Relaxed structures: MgZnO2

One point defect at a time was put into strained MgZnO2: Mg vacancy; Zn vacancy; Mg-on-Zn antisite. The perfect cell has 28 atoms. Its lattice was held, and the atoms relaxed.

MgZnO2 (R-3m), under -1.5% of biaxial strain in the (0001) plane ({111} on the underlying cubic axes), relaxed in PBEsol:
{"group": "R-3m", "cell": {"a": 2.962, "c": 14.74}, "sites": [["Mg", "3b", 0, 0, 0.5], ["O", "6c", 0, 0, 0.2477], ["Zn", "3a", 0, 0, 0]]}

A neutral Mg vacancy in MgZnO2 (R-3m), under -1.5% of biaxial strain in the (0001) plane ({111} on the underlying cubic axes), 28-atom cell, spin-polarized, relaxed in PBEsol:
{"group": "R-3", "cell": {"a": 7.837, "c": 14.74}, "sites": [["Mg", "18f", 0.0513, 0.8074, 0.1676], ["O", "6c", 0, 0, 0.2486], ["O", "18f", 0.044, 0.8081, 0.9132], ["O", "18f", 0.0468, 0.7928, 0.4109], ["Zn", "3a", 0, 0, 0], ["Zn", "18f", 0.0509, 0.8173, 0.662]]}

A neutral Zn vacancy in MgZnO2 (R-3m), under -1.5% of biaxial strain in the (0001) plane ({111} on the underlying cubic axes), 28-atom cell, spin-polarized, relaxed in PBEsol:
{"group": "R-3", "cell": {"a": 7.837, "c": 14.74}, "sites": [["Mg", "3b", 0, 0, 0.5], ["Mg", "18f", 0.0499, 0.8166, 0.1624], ["O", "6c", 0, 0, 0.2485], ["O", "18f", 0.0444, 0.809, 0.4172], ["O", "18f", 0.0501, 0.7956, 0.9111], ["Zn", "18f", 0.0547, 0.8056, 0.6677]]}

A neutral Mg-on-Zn antisite in MgZnO2 (R-3m), under -1.5% of biaxial strain in the (0001) plane ({111} on the underlying cubic axes), 28-atom cell, relaxed in PBEsol:
{"group": "R-3", "cell": {"a": 7.837, "c": 14.74}, "sites": [["Mg", "3a", 0, 0, 0], ["Mg", "3b", 0, 0, 0.5], ["Mg", "18f", 0.0463, 0.8079, 0.1675], ["O", "6c", 0, 0, 0.2483], ["O", "18f", 0.0468, 0.8117, 0.9149], ["O", "18f", 0.0483, 0.8098, 0.4191], ["Zn", "18f", 0.0481, 0.8096, 0.6665]]}
